Relaxed structures: Sn2GeSSe5

Shear strain was applied to Sn2GeSSe5 between [11-20] and [1-100]. The strain is the decrease of the right angle between them, in hundredths of a radian. Only the atoms relaxed in the strained cells.

Sn2GeSSe5 (P3m1), relaxed in r2SCAN+D3(BJ) (our DFT code):
{"group": "P3m1", "cell": {"a": 3.725, "c": 18.399}, "sites": [["Ge", "1b", "1/3", "2/3", 0.3275], ["S", "1a", 0, 0, 0.2562], ["Se", "1a", 0, 0, 0.5749], ["Se", "1a", 0, 0, 0.9207], ["Se", "1c", "2/3", "1/3", 0.0952], ["Se", "1c", "2/3", "1/3", 0.4058], ["Se", "1c", "2/3", "1/3", 0.7494], ["Sn", "1b", "1/3", "2/3", 0.0081], ["Sn", "1b", "1/3", "2/3", 0.6622]]}

Sn2GeSSe5 (P3m1), relaxed in LDA (CP2K):
{"group": "P3m1", "cell": {"a": 3.716, "c": 17.238}, "sites": [["Ge", "1b", "1/3", "2/3", 0.3238], ["S", "1a", 0, 0, 0.2475], ["Se", "1a", 0, 0, 0.5682], ["Se", "1a", 0, 0, 0.9204], ["Se", "1c", "2/3", "1/3", 0.1057], ["Se", "1c", "2/3", "1/3", 0.4069], ["Se", "1c", "2/3", "1/3", 0.7535], ["Sn", "1b", "1/3", "2/3", 0.0132], ["Sn", "1b", "1/3", "2/3", 0.6609]]}

Sn2GeSSe5 (P3m1), +1.8% shear strain between [11-20] and [1-100], relaxed in r2SCAN+D3(BJ) (our DFT code):
9
Lattice="1.8914 3.2425 0 1.8333 -3.209 0 0 0 -18.3973" pbc="T T T"
Se 0.02 0 -16.938
Se 1.862 1.095 -13.788
Sn 1.836 -1.055 -12.183
Se 3.701 0.037 -10.576
Se 1.851 1.09 -7.465
Ge 1.833 -1.063 -6.025
S 0.011 -0.002 -4.712
Se 1.905 1.091 -1.752
Sn 1.879 -1.059 -0.149

Sn2GeSSe5 (P3m1), +1.8% shear strain between [11-20] and [1-100], relaxed in rVV10 (our DFT code):
9
Lattice="1.9514 3.3453 0 1.8915 -3.3108 0 0 0 -17.7389" pbc="T T T"
Se 0.025 0.001 -16.287
Se 1.923 1.127 -13.366
Sn 1.896 -1.091 -11.726
Se 3.819 0.036 -10.084
Se 1.909 1.125 -7.258
Ge 1.879 -1.099 -5.784
S 0.009 0.001 -4.434
Se 1.971 1.129 -1.826
Sn 1.942 -1.091 -0.191

Sn2GeSSe5 (P3m1), +3.6% shear strain between [11-20] and [1-100], relaxed in r2SCAN+D3(BJ) (our DFT code):
9
Lattice="1.9204 3.2592 0 1.8043 -3.1922 0 0 0 -18.3973" pbc="T T T"
Se 0.041 0.002 -16.937
Se 1.859 1.119 -13.789
Sn 1.807 -1.031 -12.184
Se 3.675 0.078 -10.577
Se 1.842 1.101 -7.467
Ge 1.802 -1.062 -6.028
S 0.025 -0.006 -4.712
Se 1.95 1.11 -1.75
Sn 1.897 -1.041 -0.147

Sn2GeSSe5 (P3m1), +3.6% shear strain between [11-20] and [1-100], relaxed in rVV10 (our DFT code):
9
Lattice="1.9814 3.3626 0 1.8615 -3.2935 0 0 0 -17.7389" pbc="T T T"
Se 0.064 0.014 -16.285
Se 1.927 1.156 -13.367
Sn 1.871 -1.063 -11.727
Se 3.795 0.082 -10.084
Se 1.881 1.122 -7.259
Ge 1.806 -1.128 -5.788
S 0.014 -0.005 -4.431
Se 2.035 1.159 -1.824
Sn 1.978 -1.061 -0.189

Sn2GeSSe5 (P3m1), +3.6% shear strain between [11-20] and [1-100], relaxed in HSE06+D3(BJ) (our DFT code):
9
Lattice="1.8982 3.2214 0 1.7834 -3.1552 0 0 0 -17.6748" pbc="T T T"
Se 0.03 0.001 -16.203
Se 1.845 1.104 -13.307
Sn 1.791 -1.022 -11.709
Se 3.634 0.074 -10.109
Se 1.823 1.091 -7.222
Ge 1.789 -1.044 -5.796
S 0.026 -0.005 -4.499
Se 1.922 1.096 -1.724
Sn 1.867 -1.029 -0.13

Sn2GeSSe5 (P3m1), +3.6% shear strain between [11-20] and [1-100], relaxed in LDA (CP2K):
9
Lattice="1.9153 3.2505 0 1.7995 -3.1836 0 0 0 -17.2604" pbc="T T T"
Se 0.021 0.003 -15.885
Se 1.865 1.109 -13.005
Sn 1.813 -1.035 -11.408
Se 3.674 0.071 -9.809
Se 1.859 1.1 -7.025
Ge 1.811 -1.05 -5.592
S 0.014 -0.002 -4.274
Se 1.929 1.108 -1.819
Sn 1.873 -1.037 -0.224
